Relaxed structures: NbMoCN

In NbMoCN, one N atom in 8 (next to 6 Mo) was replaced by O or P. All runs used one cell of 32 atoms, in which the atoms and the lattice relaxed.

NbMoCN (P3m1), relaxed in PBE (VASP):
{"group": "P3m1", "cell": {"a": 2.95, "c": 11.484}, "sites": [["C", "1a", 0, 0, 0.8729], ["C", "1b", "1/3", "2/3", 0.1361], ["Mo", "1c", "2/3", "1/3", 0.2531], ["Mo", "1c", "2/3", "1/3", 0.4986], ["N", "1a", 0, 0, 0.6182], ["N", "1b", "1/3", "2/3", 0.3727], ["Nb", "1c", "2/3", "1/3", 0.0008], ["Nb", "1c", "2/3", "1/3", 0.7475]]}

O substituting for N (next to 6 Mo) in NbMoCN (P3m1), 1 in 8, relaxed in PBE (VASP):
{"group": "P3m1", "cell": {"a": 5.905, "c": 11.524}, "sites": [["C", "1a", 0, 0, 0.8621], ["C", "1b", "1/3", "2/3", 0.1277], ["C", "3d", 0.0043, 0.5021, 0.8645], ["C", "3d", 0.3348, 0.1674, 0.1276], ["Mo", "1c", "2/3", "1/3", 0.5012], ["Mo", "1c", "2/3", "1/3", 0.7468], ["Mo", "3d", 0.1682, 0.3365, 0.7489], ["Mo", "3d", 0.1813, 0.3626, 0.4999], ["N", "1b", "1/3", "2/3", 0.3764], ["N", "3d", 0.0023, 0.5012, 0.629], ["N", "3d", 0.334, 0.167, 0.3839], ["Nb", "1c", "2/3", "1/3", 0.2521], ["Nb", "1c", "2/3", "1/3", 0.9998], ["Nb", "3d", 0.1654, 0.3308, 0.2519], ["Nb", "3d", 0.1667, 0.3335, 0.9999], ["O", "1a", 0, 0, 0.6173]]}

P substituting for N (next to 6 Mo) in NbMoCN (P3m1), 1 in 8, relaxed in PBE (VASP):
{"group": "P3m1", "cell": {"a": 5.969, "c": 11.556}, "sites": [["C", "1a", 0, 0, 0.8667], ["C", "1b", "1/3", "2/3", 0.1266], ["C", "3d", 0.3343, 0.1672, 0.1271], ["C", "3d", 0.5019, 0.0038, 0.868], ["Mo", "1c", "2/3", "1/3", 0.5], ["Mo", "1c", "2/3", "1/3", 0.7478], ["Mo", "3d", 0.1733, 0.3466, 0.7528], ["Mo", "3d", 0.1828, 0.3656, 0.4971], ["N", "1b", "1/3", "2/3", 0.3679], ["N", "3d", 0.0041, 0.5021, 0.6278], ["N", "3d", 0.3379, 0.1689, 0.3807], ["Nb", "1c", "2/3", "1/3", 0.0002], ["Nb", "1c", "2/3", "1/3", 0.2515], ["Nb", "3d", 0.1654, 0.3308, 0.2512], ["Nb", "3d", 0.1661, 0.3321, 0.0012], ["P", "1a", 0, 0, 0.6217]]}
